Relaxed structures: AuTeH

In AuTeH, one Te atom in 12 was replaced by I or Bi. All runs used one cell of 36 atoms, in which the atoms and the lattice relaxed.

AuTeH (P-1), relaxed in HSE06+D3(BJ) (our DFT code):
{"group": "P-1", "cell": {"a": 4.041, "b": 6.186, "c": 6.438, "alpha": 118.37, "beta": 96.62, "gamma": 101.81}, "sites": [["Au", "1a", 0, 0, 0], ["Au", "1f", 0.5, 0, 0.5], ["H", "2i", 0.0481, 0.5603, 0.0594], ["Te", "2i", 0.3645, 0.7346, 0.705]]}

AuTeH (P-1), relaxed in optB88-vdW (CP2K):
{"group": "P-1", "cell": {"a": 4.086, "b": 6.697, "c": 6.829, "alpha": 118.67, "beta": 103.02, "gamma": 93.64}, "sites": [["Au", "1a", 0, 0, 0], ["Au", "1e", 0.5, 0.5, 0], ["H", "2i", 0.04, 0.0528, 0.5596], ["Te", "2i", 0.3779, 0.704, 0.7508]]}

I substituting for Te in AuTeH (P-1), 1 in 12, relaxed in rVV10 (our DFT code):
36
Lattice="-6.1425 -3.4751 -5.273 8.2896 -6.7391 0.3077 -4.1433 0.1377 10.8876" pbc="T T T"
Te -3.71 -4.586 -3.833
H 0.881 -8.333 -2.679
H 0.922 -8.641 -1.992
H 4.247 -8.533 -2.022
Te -1.637 -5.851 -1.168
Te 2.452 -5.669 -1.121
Au -1.7 -3.509 0.037
Au 2.451 -3.381 0.145
Au 4.523 -6.762 0.3
Au -5.783 -3.252 0.275
Au -3.674 -6.884 0.425
Au 0.429 -6.798 0.366
Te -1.732 -1.232 1.342
Te -1.585 -7.977 1.811
Te 2.506 -7.75 1.869
H -5.913 -4.717 2.551
H -1.265 -4.745 2.6
H 1.8 -4.662 2.605
H -5.94 -5.107 3.197
H -1.211 -5.034 3.295
H 1.721 -4.969 3.291
Te -3.745 -2.327 4.184
I 0.355 -2.066 4.221
Te 0.382 -9.005 4.468
Au -9.948 -3.409 5.597
Au -5.827 -3.373 5.609
Au -3.78 -6.805 5.73
Au -1.743 -3.416 5.717
Au 4.57 -6.773 5.772
Au 0.36 -6.741 5.783
Te -3.833 -4.559 7.08
Te 0.356 -4.503 7.14
H -3.732 -1.399 7.881
H 0.108 -8.066 8.186
H -3.74 -1.711 8.57
Te 2.429 -5.607 9.693

I substituting for Te in AuTeH (P-1), 1 in 12, relaxed in optB88-vdW (CP2K):
36
Lattice="-6.0935 -3.5278 -5.5553 8.2372 -6.7342 0.2377 -4.123 0.267 11.4014" pbc="T T T"
Te -3.693 -4.647 -4.127
H 0.901 -8.426 -2.865
H 4.207 -8.274 -2.878
H 0.9 -8.68 -2.156
H 4.222 -8.568 -2.185
Te -1.613 -5.862 -1.281
Te 2.448 -5.656 -1.226
Au -1.671 -3.512 -0.067
Au 2.436 -3.375 0.081
Au 4.513 -6.75 0.203
Au -3.637 -6.858 0.345
Au 0.444 -6.775 0.285
Au -5.727 -3.215 0.262
Te -1.701 -1.259 1.308
Te -1.555 -7.948 1.751
Te 2.514 -7.708 1.815
H -5.899 -4.708 2.686
H -1.292 -4.721 2.71
H 1.778 -4.631 2.715
H -5.919 -5.057 3.353
H -1.261 -4.98 3.416
H 1.718 -4.919 3.408
Te -3.723 -2.237 4.398
I 0.353 -1.961 4.41
Te 0.395 -8.899 4.604
Au -9.877 -3.318 5.794
Au -5.793 -3.289 5.832
Au -3.761 -6.722 5.896
Au -1.733 -3.328 5.943
Au 4.545 -6.685 5.953
Au 0.366 -6.644 5.967
Te -3.82 -4.495 7.308
Te 0.36 -4.417 7.366
H -3.686 -1.334 8.282
H -3.697 -1.623 8.977
Te 2.416 -5.457 10.088

Bi substituting for Te in AuTeH (P-1), 1 in 12, relaxed in rVV10 (our DFT code):
36
Lattice="-6.349 -3.7006 -5.4794 8.1538 -6.476 0.3441 -3.954 0.2335 10.853" pbc="T T T"
Te -4.328 -4.753 -4
H 0.865 -8.284 -2.8
H 1.017 -8.621 -2.141
H 4.2 -8.405 -2.055
Te -2.131 -5.696 -1.281
Te 1.98 -5.548 -1.196
Au -6.231 -3.462 0.016
Au -2.113 -3.434 0.04
Au -4.163 -6.877 0.092
Au 2.014 -3.296 0.132
Au -0.069 -6.68 0.225
Au 4.046 -6.565 0.289
Te -2.048 -1.191 1.39
Te -2.08 -7.895 1.626
Te 1.99 -7.637 1.731
H -5.374 -4.909 2.453
H -1.883 -4.792 2.496
H 4.187 -4.781 2.619
H -5.24 -5.24 3.119
H -1.796 -5.055 3.199
H 4.168 -5.093 3.307
Te -4.123 -2.205 4.071
Bi 0.059 -2.065 4.062
Te -0.081 -8.792 4.326
Au -6.189 -3.332 5.493
Au -2.098 -3.271 5.502
Au -4.206 -6.673 5.599
Au -0.045 -6.5 5.594
Au 4.199 -6.441 5.766
Te 0.033 -4.208 6.866
Te -4.176 -4.433 6.968
H -2.743 -1.398 7.84
H 0.227 -7.856 8.112
H -2.636 -1.72 8.515
Te 2.147 -5.213 9.704
Au -3.965 0.224 10.836

Bi substituting for Te in AuTeH (P-1), 1 in 12, relaxed in r2SCAN+D3(BJ) (our DFT code):
36
Lattice="-6.3397 -3.7559 -5.6631 7.8851 -6.1354 0.3577 -3.7534 0.2923 10.9539" pbc="T T T"
Te -4.365 -4.735 -4.173
H 0.61 -8.016 -2.908
H 0.784 -8.37 -2.27
H 4.252 -8.096 -2.147
Te -2.163 -5.542 -1.36
Te 1.851 -5.35 -1.213
Au -6.149 -3.511 -0.133
Au -4.158 -6.722 -0.04
Au -2.093 -3.351 -0.016
Au -0.158 -6.496 0.132
Au 1.924 -3.165 0.136
Au 3.869 -6.299 0.269
Au 7.868 -6.132 0.362
Te -2.003 -1.179 1.36
Te -2.131 -7.69 1.492
Te 1.855 -7.426 1.614
H -5.319 -4.82 2.386
H -1.864 -4.637 2.474
H 3.716 -4.505 2.59
H -5.183 -5.149 3.045
H -1.783 -4.906 3.168
H 3.736 -4.83 3.264
Te -4.062 -2.143 4.08
Bi 0.083 -1.995 4.097
Te -0.194 -8.467 4.309
Au -6.076 -3.258 5.466
Au -2.064 -3.124 5.503
Au -4.177 -6.429 5.597
Au -0.095 -6.225 5.563
Au 4.055 -6.105 5.793
Te 0.048 -3.991 6.835
Te -4.097 -4.242 6.957
H -2.605 -1.297 7.913
H 0.435 -7.464 8.144
H -2.501 -1.628 8.577
Te 2.113 -4.838 9.864

Bi substituting for Te in AuTeH (P-1), 1 in 12, relaxed in optB88-vdW (CP2K):
36
Lattice="-6.3306 -3.7505 -5.7673 8.1336 -6.4807 0.3024 -3.9174 0.3615 11.3099" pbc="T T T"
Te -4.321 -4.813 -4.276
H 0.867 -8.31 -3.011
H 1.008 -8.625 -2.34
H 4.536 -8.42 -2.219
Te -2.06 -5.675 -1.364
Te 2.02 -5.548 -1.263
Au -6.169 -3.519 -0.096
Au -4.102 -6.86 0.003
Au -2.049 -3.418 -0.009
Au 2.027 -3.307 0.116
Au -0.025 -6.693 0.151
Au 4.064 -6.572 0.237
Te -2.027 -1.188 1.395
Te -2.036 -7.885 1.571
Te 2.018 -7.717 1.634
H -5.464 -4.894 2.528
H -2.181 -4.793 2.579
H 3.931 -4.755 2.635
H -5.38 -5.169 3.224
H -2.142 -5.013 3.298
H 3.934 -5.024 3.339
Bi 0.108 -2.064 4.224
Te -4.089 -2.116 4.261
Te -0.042 -8.726 4.444
Au -0.007 -6.43 5.729
Au -6.149 -3.248 5.686
Au -2.066 -3.194 5.689
Au -2.116 -9.862 5.837
Au -4.167 -6.551 5.818
Au 4.207 -6.37 5.958
Te 0.065 -4.151 7.047
Te -4.149 -4.308 7.206
H -2.514 -1.332 8.137
H 0.589 -7.784 8.391
H -2.455 -1.595 8.84
Te 2.185 -5.016 10.15
